Crystal record: Pb5S4Te (C2/m)

The starting structure is that of PbS (Fm-3m), with 1/5 of the S replaced by Te in one ordered arrangement.

The geometry is from PBE (GPAW, 550 eV cutoff) under symmetry constraints. Single-point runs followed with the hybrid HSE06 (VASP) and r2SCAN (VASP). Values from the machine-learned potential PET-OMat-S follow a separate relaxation.

Computing times, on virtual CPUs of a shared server
Method | k-points | One run
PBE (GPAW) | 6×6×6 | 4.6 min on 8 CPUs
r2SCAN (VASP) | 6×6×6 | not given
HSE06 (VASP) | 3×3×3 | not given
PET-OMat-S | n/a | under 1 s on 1 CPU
One run is the wall time to compute the 10-atom cell from scratch, at fixed geometry with those k-points, plus any analysis of its bands, orbitals and charges, which differs between methods.

Spin-orbit coupling is left out of the properties listed below, though the crystal holds Pb and Te. The formation energy's elemental references include the S8 molecule.

data_Pb5S4Te
_symmetry_space_group_name_H-M 'C2/m'
_symmetry_Int_Tables_number 12
_cell_length_a 14.296
_cell_length_b 4.317
_cell_length_c 10.622
_cell_angle_alpha 90
_cell_angle_beta 119.47
_cell_angle_gamma 90
loop_
_atom_site_label
_atom_site_fract_x
_atom_site_fract_y
_atom_site_fract_z
S1 0.5925 0 0.3935
S2 0.2034 0 0.7896
Te1 0 0 0
Pb1 0.393 0 0.1151
Pb2 0.2061 0 0.3128
Pb3 0 0 0.5

Band gap (eV): PBE gives 0.51, HSE06 gives 1.03, r2SCAN gives 0.83
Formation energy (eV/atom): PBE gives −0.499, PET-OMat-S gives −0.506
Volume per atom (Å³): PBE gives 28.53, PET-OMat-S gives 28.65
Bulk modulus (GPa): PET-OMat-S gives 46

In PBE the gap is nearly direct; the valence edge is mainly S p and Pb s; the conduction edge is mainly Pb p.

At 0 K, PET-OMat-S finds no imaginary vibration in a supercell of 80 atoms.